Relaxed structures: LaIrRh

In LaIrRh, every Ir atom was replaced by Co or Ru. Each began in the structure of LaIrRh, and the atoms and the lattice relaxed within its symmetry.

LaIrRh (Imma), relaxed in HISS:
{"group": "Imma", "cell": {"a": 5.373, "b": 5.394, "c": 7.669}, "sites": [["Ir", "4c", 0.25, 0.25, 0.25], ["La", "4e", 0, 0.25, 0.6236], ["Rh", "4a", 0, 0, 0]]}

LaCoRh (Imma), spin-polarized, not the ground state, relaxed in PBEsol:
{"group": "Imma", "cell": {"a": 5.003, "b": 5.432, "c": 7.423}, "sites": [["Co", "4c", 0.25, 0.25, 0.25], ["La", "4e", 0, 0.25, 0.6206], ["Rh", "4a", 0, 0, 0]]}

LaCoRh (Imma), spin-polarized, not the ground state, relaxed in HISS (doubtful):
{"group": "Imma", "cell": {"a": 5.015, "b": 5.944, "c": 7.642}, "sites": [["Co", "4d", 0.25, 0.25, 0.75], ["La", "4e", 0, 0.25, 0.3833], ["Rh", "4a", 0, 0, 0]]}

LaRuRh (Imma), relaxed in PBEsol:
{"group": "Imma", "cell": {"a": 4.929, "b": 5.497, "c": 8.107}, "sites": [["La", "4e", 0, 0.25, 0.6247], ["Rh", "4a", 0, 0, 0], ["Ru", "4c", 0.25, 0.25, 0.25]]}

LaRuRh (Imma), relaxed in HSE06:
{"group": "Imma", "cell": {"a": 4.835, "b": 5.579, "c": 8.311}, "sites": [["La", "4e", 0, 0.25, 0.6211], ["Rh", "4a", 0, 0, 0], ["Ru", "4c", 0.25, 0.25, 0.25]]}

LaRuRh (Imma), relaxed in HISS:
{"group": "Imma", "cell": {"a": 4.792, "b": 5.588, "c": 8.358}, "sites": [["La", "4e", 0, 0.25, 0.62], ["Rh", "4a", 0, 0, 0], ["Ru", "4c", 0.25, 0.25, 0.25]]}

LaCoRh (Imma), held on the lattice of LaIrRh, spin-polarized, relaxed in r2SCAN:
{"group": "Imma", "cell": {"a": 5.404, "b": 5.435, "c": 7.703}, "sites": [["Co", "4c", 0.25, 0.25, 0.25], ["La", "4e", 0, 0.25, 0.6265], ["Rh", "4a", 0, 0, 0]]}

LaCoRh (Imma), held on the lattice of LaIrRh, spin-polarized, relaxed in PBEsol:
{"group": "Imma", "cell": {"a": 5.358, "b": 5.387, "c": 7.631}, "sites": [["Co", "4c", 0.25, 0.25, 0.25], ["La", "4e", 0, 0.25, 0.6255], ["Rh", "4a", 0, 0, 0]]}

LaCoRh (Imma), held on the lattice of LaIrRh, spin-polarized, relaxed in HISS (doubtful):
{"group": "Imma", "cell": {"a": 5.372, "b": 5.394, "c": 7.669}, "sites": [["Co", "4c", 0.25, 0.25, 0.25], ["La", "4e", 0, 0.25, 0.6292], ["Rh", "4a", 0, 0, 0]]}
